Relaxed structures: Ti2TaW2N5

In Ti2TaW2N5, one N atom in 20 (next to 3 Ta and 3 Ti) was replaced by C, P or S. All runs used one cell of 40 atoms, in which the atoms and the lattice relaxed.

Ti2TaW2N5 (P3m1), relaxed in HSE06:
{"group": "P3m1", "cell": {"a": 2.88, "c": 13.901}, "sites": [["N", "1c", "2/3", "1/3", 0.0033], ["N", "1c", "2/3", "1/3", 0.2011], ["N", "1c", "2/3", "1/3", 0.4015], ["N", "1c", "2/3", "1/3", 0.5978], ["N", "1c", "2/3", "1/3", 0.7958], ["Ta", "1a", 0, 0, 0.9048], ["Ti", "1a", 0, 0, 0.1058], ["Ti", "1a", 0, 0, 0.2952], ["W", "1a", 0, 0, 0.4961], ["W", "1a", 0, 0, 0.6986]]}

C substituting for N (next to 3 Ta and 3 Ti) in Ti2TaW2N5 (P3m1), 1 in 20, relaxed in r2SCAN:
{"group": "P3m1", "cell": {"a": 5.795, "c": 13.974}, "sites": [["C", "1a", 0, 0, 0.0039], ["N", "1a", 0, 0, 0.2024], ["N", "1a", 0, 0, 0.4021], ["N", "1a", 0, 0, 0.598], ["N", "1a", 0, 0, 0.7949], ["N", "3d", 0, 0.5, 0.5977], ["N", "3d", 0.0001, 0.5001, 0.4019], ["N", "3d", 0.0006, 0.5003, 0.0032], ["N", "3d", 0.5005, 0.0011, 0.2012], ["N", "3d", 0.5007, 0.0014, 0.7948], ["Ta", "1c", "2/3", "1/3", 0.905], ["Ta", "3d", 0.1664, 0.3328, 0.9052], ["Ti", "1c", "2/3", "1/3", 0.1056], ["Ti", "1c", "2/3", "1/3", 0.2951], ["Ti", "3d", 0.166, 0.3319, 0.1053], ["Ti", "3d", 0.1667, 0.3333, 0.2954], ["W", "1c", "2/3", "1/3", 0.4962], ["W", "1c", "2/3", "1/3", 0.6985], ["W", "3d", 0.1666, 0.3333, 0.4963], ["W", "3d", 0.1668, 0.3337, 0.6986]]}

C substituting for N (next to 3 Ta and 3 Ti) in Ti2TaW2N5 (P3m1), 1 in 20, relaxed in PBEsol:
{"group": "P3m1", "cell": {"a": 5.765, "c": 13.895}, "sites": [["C", "1a", 0, 0, 0.0043], ["N", "1a", 0, 0, 0.2023], ["N", "1a", 0, 0, 0.4009], ["N", "1a", 0, 0, 0.5979], ["N", "1a", 0, 0, 0.7958], ["N", "3d", 0, 0.5, 0.5976], ["N", "3d", 0.0002, 0.5001, 0.4007], ["N", "3d", 0.0005, 0.5003, 0.0037], ["N", "3d", 0.5006, 0.0011, 0.2014], ["N", "3d", 0.5007, 0.0014, 0.7955], ["Ta", "1c", "2/3", "1/3", 0.9049], ["Ta", "3d", 0.1665, 0.3329, 0.905], ["Ti", "1c", "2/3", "1/3", 0.1055], ["Ti", "1c", "2/3", "1/3", 0.2954], ["Ti", "3d", 0.1664, 0.3328, 0.1054], ["Ti", "3d", 0.1666, 0.3332, 0.2957], ["W", "1c", "2/3", "1/3", 0.496], ["W", "1c", "2/3", "1/3", 0.6983], ["W", "3d", 0.1667, 0.3333, 0.4961], ["W", "3d", 0.1668, 0.3337, 0.6984]]}

C substituting for N (next to 3 Ta and 3 Ti) in Ti2TaW2N5 (P3m1), 1 in 20, relaxed in HSE06:
{"group": "P3m1", "cell": {"a": 5.769, "c": 13.913}, "sites": [["C", "1a", 0, 0, 0.0041], ["N", "1a", 0, 0, 0.2025], ["N", "1a", 0, 0, 0.4025], ["N", "1a", 0, 0, 0.5976], ["N", "1a", 0, 0, 0.7943], ["N", "3d", 0, 0.5, 0.5973], ["N", "3d", 0.0001, 0.5, 0.4023], ["N", "3d", 0.0005, 0.5003, 0.0035], ["N", "3d", 0.5005, 0.0009, 0.2013], ["N", "3d", 0.5007, 0.0013, 0.7942], ["Ta", "1c", "2/3", "1/3", 0.9053], ["Ta", "3d", 0.1665, 0.333, 0.9053], ["Ti", "1c", "2/3", "1/3", 0.1059], ["Ti", "1c", "2/3", "1/3", 0.2949], ["Ti", "3d", 0.1652, 0.3304, 0.1056], ["Ti", "3d", 0.1668, 0.3336, 0.2951], ["W", "1c", "2/3", "1/3", 0.496], ["W", "1c", "2/3", "1/3", 0.6985], ["W", "3d", 0.1666, 0.3333, 0.4962], ["W", "3d", 0.1669, 0.3337, 0.6986]]}

P substituting for N (next to 3 Ta and 3 Ti) in Ti2TaW2N5 (P3m1), 1 in 20, relaxed in r2SCAN:
{"group": "P3m1", "cell": {"a": 5.834, "c": 14.104}, "sites": [["N", "1a", 0, 0, 0.2087], ["N", "1a", 0, 0, 0.4039], ["N", "1a", 0, 0, 0.5966], ["N", "1a", 0, 0, 0.7908], ["N", "3d", 0, 0.5, 0.5968], ["N", "3d", 0.0029, 0.5014, 0.9997], ["N", "3d", 0.5002, 0.0005, 0.4034], ["N", "3d", 0.5019, 0.0039, 0.7916], ["N", "3d", 0.502, 0.0041, 0.2043], ["P", "1a", 0, 0, 0.0109], ["Ta", "1c", "2/3", "1/3", 0.904], ["Ta", "3d", 0.1717, 0.3434, 0.8989], ["Ti", "1c", "2/3", "1/3", 0.1055], ["Ti", "1c", "2/3", "1/3", 0.2962], ["Ti", "3d", 0.1655, 0.3309, 0.2986], ["Ti", "3d", 0.1775, 0.3551, 0.111], ["W", "1c", "2/3", "1/3", 0.4965], ["W", "1c", "2/3", "1/3", 0.6965], ["W", "3d", 0.1669, 0.3337, 0.696], ["W", "3d", 0.1671, 0.3342, 0.4965]]}

P substituting for N (next to 3 Ta and 3 Ti) in Ti2TaW2N5 (P3m1), 1 in 20, relaxed in PBEsol:
{"group": "P3m1", "cell": {"a": 5.802, "c": 14.026}, "sites": [["N", "1a", 0, 0, 0.2075], ["N", "1a", 0, 0, 0.4025], ["N", "1a", 0, 0, 0.5965], ["N", "1a", 0, 0, 0.7918], ["N", "3d", 0.0001, 0.5, 0.5966], ["N", "3d", 0.0029, 0.5015, 0.0007], ["N", "3d", 0.5002, 0.0004, 0.4022], ["N", "3d", 0.5019, 0.0039, 0.2047], ["N", "3d", 0.502, 0.004, 0.7923], ["P", "1a", 0, 0, 0.0111], ["Ta", "1c", "2/3", "1/3", 0.904], ["Ta", "3d", 0.1718, 0.3435, 0.8987], ["Ti", "1c", "2/3", "1/3", 0.1055], ["Ti", "1c", "2/3", "1/3", 0.2967], ["Ti", "3d", 0.1657, 0.3315, 0.2987], ["Ti", "3d", 0.1771, 0.3541, 0.1113], ["W", "1c", "2/3", "1/3", 0.4962], ["W", "1c", "2/3", "1/3", 0.6964], ["W", "3d", 0.1668, 0.3337, 0.6959], ["W", "3d", 0.1671, 0.3341, 0.4962]]}

P substituting for N (next to 3 Ta and 3 Ti) in Ti2TaW2N5 (P3m1), 1 in 20, relaxed in HSE06:
{"group": "P3m1", "cell": {"a": 5.808, "c": 14.046}, "sites": [["N", "1a", 0, 0, 0.2089], ["N", "1a", 0, 0, 0.4041], ["N", "1a", 0, 0, 0.5963], ["N", "1a", 0, 0, 0.7903], ["N", "3d", 0.0032, 0.5016, 0.9997], ["N", "3d", 0.5, 0.0001, 0.5965], ["N", "3d", 0.5002, 0.0004, 0.404], ["N", "3d", 0.5021, 0.0041, 0.7909], ["N", "3d", 0.5026, 0.0052, 0.2043], ["P", "1a", 0, 0, 0.0117], ["Ta", "1c", "2/3", "1/3", 0.9043], ["Ta", "3d", 0.1716, 0.3432, 0.8989], ["Ti", "1c", "2/3", "1/3", 0.106], ["Ti", "1c", "2/3", "1/3", 0.2959], ["Ti", "3d", 0.1651, 0.3301, 0.2986], ["Ti", "3d", 0.1781, 0.3562, 0.1112], ["W", "1c", "2/3", "1/3", 0.4965], ["W", "1c", "2/3", "1/3", 0.6965], ["W", "3d", 0.1671, 0.3341, 0.6961], ["W", "3d", 0.1672, 0.3343, 0.4964]]}

S substituting for N (next to 3 Ta and 3 Ti) in Ti2TaW2N5 (P3m1), 1 in 20, relaxed in r2SCAN:
{"group": "P3m1", "cell": {"a": 5.825, "c": 14.104}, "sites": [["N", "1a", 0, 0, 0.2074], ["N", "1a", 0, 0, 0.4034], ["N", "1a", 0, 0, 0.5966], ["N", "1a", 0, 0, 0.7916], ["N", "3d", 0.0001, 0.5001, 0.597], ["N", "3d", 0.0024, 0.5012, 0.9994], ["N", "3d", 0.5003, 0.0006, 0.4032], ["N", "3d", 0.5015, 0.0031, 0.7926], ["N", "3d", 0.5019, 0.0038, 0.2042], ["S", "1a", 0, 0, 0.0107], ["Ta", "1c", "2/3", "1/3", 0.9035], ["Ta", "3d", 0.1719, 0.3438, 0.8985], ["Ti", "1c", "2/3", "1/3", 0.1057], ["Ti", "1c", "2/3", "1/3", 0.2967], ["Ti", "3d", 0.1655, 0.3311, 0.2985], ["Ti", "3d", 0.1766, 0.3532, 0.111], ["W", "1c", "2/3", "1/3", 0.4966], ["W", "1c", "2/3", "1/3", 0.6967], ["W", "3d", 0.1667, 0.3334, 0.6961], ["W", "3d", 0.1671, 0.3342, 0.4965]]}

S substituting for N (next to 3 Ta and 3 Ti) in Ti2TaW2N5 (P3m1), 1 in 20, relaxed in PBEsol:
{"group": "P3m1", "cell": {"a": 5.794, "c": 14.022}, "sites": [["N", "1a", 0, 0, 0.2064], ["N", "1a", 0, 0, 0.402], ["N", "1a", 0, 0, 0.5964], ["N", "1a", 0, 0, 0.7925], ["N", "3d", 0.0002, 0.5001, 0.5968], ["N", "3d", 0.0025, 0.5012, 0.0006], ["N", "3d", 0.5003, 0.0006, 0.402], ["N", "3d", 0.5016, 0.0033, 0.7933], ["N", "3d", 0.5018, 0.0037, 0.2044], ["S", "1a", 0, 0, 0.0112], ["Ta", "1c", "2/3", "1/3", 0.9036], ["Ta", "3d", 0.1718, 0.3437, 0.8985], ["Ti", "1c", "2/3", "1/3", 0.1057], ["Ti", "1c", "2/3", "1/3", 0.297], ["Ti", "3d", 0.1658, 0.3317, 0.2987], ["Ti", "3d", 0.1762, 0.3525, 0.111], ["W", "1c", "2/3", "1/3", 0.4964], ["W", "1c", "2/3", "1/3", 0.6966], ["W", "3d", 0.1667, 0.3335, 0.6959], ["W", "3d", 0.1671, 0.3341, 0.4962]]}

S substituting for N (next to 3 Ta and 3 Ti) in Ti2TaW2N5 (P3m1), 1 in 20, relaxed in HSE06:
{"group": "P3m1", "cell": {"a": 5.799, "c": 14.039}, "sites": [["N", "1a", 0, 0, 0.2077], ["N", "1a", 0, 0, 0.4035], ["N", "1a", 0, 0, 0.5964], ["N", "1a", 0, 0, 0.7913], ["N", "3d", 0.0025, 0.5013, 0.9995], ["N", "3d", 0.5, 0, 0.5968], ["N", "3d", 0.5003, 0.0006, 0.4036], ["N", "3d", 0.5016, 0.0031, 0.792], ["N", "3d", 0.5026, 0.0051, 0.2041], ["S", "1a", 0, 0, 0.0114], ["Ta", "1c", "2/3", "1/3", 0.9037], ["Ta", "3d", 0.1717, 0.3434, 0.8986], ["Ti", "1c", "2/3", "1/3", 0.1061], ["Ti", "1c", "2/3", "1/3", 0.2963], ["Ti", "3d", 0.1649, 0.3299, 0.2985], ["Ti", "3d", 0.1765, 0.3531, 0.1112], ["W", "1c", "2/3", "1/3", 0.4967], ["W", "1c", "2/3", "1/3", 0.6966], ["W", "3d", 0.1667, 0.3334, 0.6961], ["W", "3d", 0.1672, 0.3344, 0.4964]]}
